Relaxed structures: Zn2InGaO5

In Zn2InGaO5, every Ga atom was replaced by Al or Sc. Each began in the structure of Zn2InGaO5, and the atoms and the lattice relaxed within its symmetry.

Zn2InScO5 (P63/mmc), held on the lattice of Zn2InGaO5, relaxed in PBEsol (VASP):
{"group": "P6_3/mmc", "cell": {"a": 3.306, "c": 22.405}, "sites": [["In", "2a", 0, 0, 0], ["O", "2d", "1/3", "2/3", 0.75], ["O", "4e", 0, 0, 0.157], ["O", "4f", "1/3", "2/3", 0.5462], ["Sc", "2b", 0, 0, 0.25], ["Zn", "4f", "1/3", "2/3", 0.6318]]}
